Relaxed structures: WSe2

The crystal structure of WSe2 at 8 GPa was changed from P-6m2 to Pmn21, pyrite or octahedral (1T). The composition was held, and the atoms and the lattice relaxed at 8 GPa within each structure's symmetry.

WSe2 (P-6m2), at 8 GPa, relaxed in r2SCAN+rVV10 (VASP):
{"group": "P-6m2", "cell": {"a": 3.22, "c": 6.662}, "sites": [["Se", "2h", "1/3", "2/3", 0.2522], ["W", "1a", 0, 0, 0]]}

WSe2 (Pmn21), at 8 GPa, relaxed in r2SCAN+rVV10 (VASP):
{"group": "Pmn2_1", "cell": {"a": 3.256, "b": 5.828, "c": 11.977}, "sites": [["Se", "2a", 0, 0.2267, 0.3791], ["Se", "2a", 0, 0.2821, 0.8385], ["Se", "2a", 0, 0.6178, 0.1092], ["Se", "2a", 0, 0.8842, 0.6497], ["W", "2a", 0, 0.0052, 0.0013], ["W", "2a", 0, 0.6131, 0.4871]]}

WSe2 (Pmn21), at 8 GPa, relaxed in rev-vdW-DF2 (VASP):
{"group": "Pmn2_1", "cell": {"a": 3.247, "b": 5.836, "c": 11.92}, "sites": [["Se", "2a", 0, 0.2293, 0.3774], ["Se", "2a", 0, 0.2793, 0.8361], ["Se", "2a", 0, 0.6166, 0.1109], ["Se", "2a", 0, 0.8839, 0.6522], ["W", "2a", 0, 0.0027, 0.0015], ["W", "2a", 0, 0.6145, 0.4869]]}

WSe2 (Pa-3), at 8 GPa, relaxed in r2SCAN+rVV10 (VASP):
{"group": "Pa-3", "cell": {"a": 6.082}, "sites": [["Se", "8c", 0.1381, 0.6381, 0.8619], ["W", "4a", 0, 0, 0]]}

WSe2 (Pa-3), at 8 GPa, relaxed in rev-vdW-DF2 (VASP):
{"group": "Pa-3", "cell": {"a": 6.098}, "sites": [["Se", "8c", 0.1378, 0.6378, 0.8622], ["W", "4a", 0, 0, 0]]}

WSe2 (P-3m1), at 8 GPa, relaxed in r2SCAN+rVV10 (VASP):
{"group": "P-3m1", "cell": {"a": 3.247, "c": 6.078}, "sites": [["Se", "2d", "1/3", "2/3", 0.2776], ["W", "1a", 0, 0, 0]]}

WSe2 (P-3m1), at 8 GPa, relaxed in rev-vdW-DF2 (VASP):
{"group": "P-3m1", "cell": {"a": 3.227, "c": 6.106}, "sites": [["Se", "2d", "1/3", "2/3", 0.2818], ["W", "1a", 0, 0, 0]]}

WSe2 (P-3m1), at 8 GPa, relaxed in LDA (Quantum ESPRESSO):
{"group": "P-3m1", "cell": {"a": 3.183, "c": 5.981}, "sites": [["Se", "2d", "1/3", "2/3", 0.2845], ["W", "1a", 0, 0, 0]]}
